Relaxed structures: BiGaO2S

In BiGaO2S, every Bi atom was replaced by As or Sb. Each began in the structure of BiGaO2S, and the atoms and the lattice relaxed within its symmetry.

BiGaO2S (P4mm), relaxed in PBEsol (VASP):
{"group": "P4mm", "cell": {"a": 3.776, "c": 5.606}, "sites": [["Bi", "1a", 0, 0, 0.0018], ["Ga", "1b", 0.5, 0.5, 0.3725], ["O", "2c", 0, 0.5, 0.2517], ["S", "1b", 0.5, 0.5, 0.7709]]}

BiGaO2S (P4mm), relaxed in PBEsol+D3(BJ) (GPAW):
{"group": "P4mm", "cell": {"a": 3.773, "c": 5.546}, "sites": [["Bi", "1a", 0, 0, 0.0002], ["Ga", "1b", 0.5, 0.5, 0.3729], ["O", "2c", 0, 0.5, 0.2497], ["S", "1b", 0.5, 0.5, 0.7762]]}

BiGaO2S (P4mm), relaxed in MS1 (VASP):
{"group": "P4mm", "cell": {"a": 3.787, "c": 5.69}, "sites": [["Bi", "1a", 0, 0, 0.0056], ["Ga", "1b", 0.5, 0.5, 0.3754], ["O", "2c", 0, 0.5, 0.2511], ["S", "1b", 0.5, 0.5, 0.7654]]}

BiGaO2S (P4mm), relaxed in LDA (SIESTA):
{"group": "P4mm", "cell": {"a": 3.771, "c": 5.585}, "sites": [["Bi", "1a", 0, 0, 0.9984], ["Ga", "1b", 0.5, 0.5, 0.3722], ["O", "2c", 0, 0.5, 0.2525], ["S", "1b", 0.5, 0.5, 0.773]]}

AsGaO2S (P4mm), unstable to distortion according to a learned potential, relaxed in PBEsol (VASP):
{"group": "P4mm", "cell": {"a": 3.596, "c": 5.441}, "sites": [["As", "1a", 0, 0, 0.0179], ["Ga", "1b", 0.5, 0.5, 0.3798], ["O", "2c", 0, 0.5, 0.2334], ["S", "1b", 0.5, 0.5, 0.7841]]}

AsGaO2S (P4mm), unstable to distortion according to a learned potential, relaxed in PBEsol+D3(BJ) (GPAW):
{"group": "P4mm", "cell": {"a": 3.593, "c": 5.432}, "sites": [["As", "1a", 0, 0, 0.0173], ["Ga", "1b", 0.5, 0.5, 0.382], ["O", "2c", 0, 0.5, 0.2304], ["S", "1b", 0.5, 0.5, 0.7885]]}

AsGaO2S (P4mm), unstable to distortion according to a learned potential, relaxed in r2SCAN (VASP):
{"group": "P4mm", "cell": {"a": 3.605, "c": 5.485}, "sites": [["As", "1a", 0, 0, 0.0228], ["Ga", "1b", 0.5, 0.5, 0.3795], ["O", "2c", 0, 0.5, 0.2336], ["S", "1b", 0.5, 0.5, 0.779]]}

AsGaO2S (P4mm), unstable to distortion according to a learned potential, relaxed in MS1 (VASP):
{"group": "P4mm", "cell": {"a": 3.61, "c": 5.517}, "sites": [["As", "1a", 0, 0, 0.0222], ["Ga", "1b", 0.5, 0.5, 0.3809], ["O", "2c", 0, 0.5, 0.2337], ["S", "1b", 0.5, 0.5, 0.778]]}

SbGaO2S (P4mm), relaxed in PBEsol (VASP):
{"group": "P4mm", "cell": {"a": 3.722, "c": 5.53}, "sites": [["Ga", "1b", 0.5, 0.5, 0.3763], ["O", "2c", 0, 0.5, 0.2443], ["S", "1b", 0.5, 0.5, 0.7764], ["Sb", "1a", 0, 0, 0.0074]]}

SbGaO2S (P4mm), relaxed in PBEsol+D3(BJ) (GPAW):
{"group": "P4mm", "cell": {"a": 3.718, "c": 5.482}, "sites": [["Ga", "1b", 0.5, 0.5, 0.3769], ["O", "2c", 0, 0.5, 0.2421], ["S", "1b", 0.5, 0.5, 0.7818], ["Sb", "1a", 0, 0, 0.0057]]}

SbGaO2S (P4mm), relaxed in r2SCAN (VASP):
{"group": "P4mm", "cell": {"a": 3.729, "c": 5.576}, "sites": [["Ga", "1b", 0.5, 0.5, 0.3765], ["O", "2c", 0, 0.5, 0.244], ["S", "1b", 0.5, 0.5, 0.7717], ["Sb", "1a", 0, 0, 0.0124]]}

SbGaO2S (P4mm), relaxed in MS1 (VASP):
{"group": "P4mm", "cell": {"a": 3.739, "c": 5.609}, "sites": [["Ga", "1b", 0.5, 0.5, 0.3776], ["O", "2c", 0, 0.5, 0.2443], ["S", "1b", 0.5, 0.5, 0.7703], ["Sb", "1a", 0, 0, 0.0121]]}

SbGaO2S (P4mm), relaxed in LDA (SIESTA):
{"group": "P4mm", "cell": {"a": 3.721, "c": 5.504}, "sites": [["Ga", "1b", 0.5, 0.5, 0.3753], ["O", "2c", 0, 0.5, 0.2459], ["S", "1b", 0.5, 0.5, 0.779], ["Sb", "1a", 0, 0, 0.0024]]}
